Monoclinic Ga4Al2P5Sb from first principles

Ga4Al2P5Sb was modelled from Ga4Al2As5Sb (Pm; itself made from GaAs by substitution) by replacing As by P.

How was it computed?
Structure relaxed by PBEsol in our DFT code. Also run on that structure: the hybrid HSE06 (our DFT code). Relaxed separately: the machine-learned potential PET-MAD-S 1.6.

Computing times, on virtual CPUs of a shared Intel Xeon (Granite Rapids) server
Method | k-points | One run
PBEsol (our DFT code) | 4×6×3 | 2 min on 1 CPU
LAK (VASP) | 4×6×3 | not given
HSE06 (our DFT code) | 2×3×2 | 77 s on 6 CPUs
PET-MAD-S 1.6 | n/a | under 1 s on 1 CPU
One run is the wall time to compute the 12-atom cell from scratch, at fixed geometry with those k-points, plus any analysis of its bands, orbitals and charges, which differs between methods.

The formation energy's elemental references include orthorhombic P.

Where are the atoms?
data_Ga4Al2P5Sb
_symmetry_space_group_name_H-M 'Pm'
_symmetry_Int_Tables_number 6
_cell_length_a 6.808
_cell_length_b 3.933
_cell_length_c 9.642
_cell_angle_alpha 90
_cell_angle_beta 90.06
_cell_angle_gamma 90
loop_
_atom_site_label
_atom_site_fract_x
_atom_site_fract_y
_atom_site_fract_z
Al1 0.9761 0 0.9841
Al2 0.522 0.5 0.9944
Ga1 0.667 0 0.3339
Ga2 0.83 0.5 0.6598
Ga3 0.337 0 0.6723
Ga4 0.1672 0.5 0.3538
P1 0.9959 0 0.7389
P2 0.6645 0 0.085
P3 0.8296 0.5 0.416
P4 0.3379 0 0.4267
P5 0.5049 0.5 0.7496
Sb1 0.1679 0.5 0.0854

What is known of its stability?
At 0 K, PBEsol finds no imaginary vibration at the zone centre.

What does the calculation predict?
Method | Band gap (eV) | Formation energy (eV/atom) | Volume per atom (Å³) | Bulk modulus (GPa)
PBEsol | 0.52 | −0.350 | 21.51 | 77
HSE06 | 1.36 | n/a | n/a | n/a
PET-MAD-S 1.6 | n/a | −0.470 | 21.66 | 72

In PBEsol the gap is direct; the valence edge is mainly Sb p; the conduction edge is mainly P s and Ga s.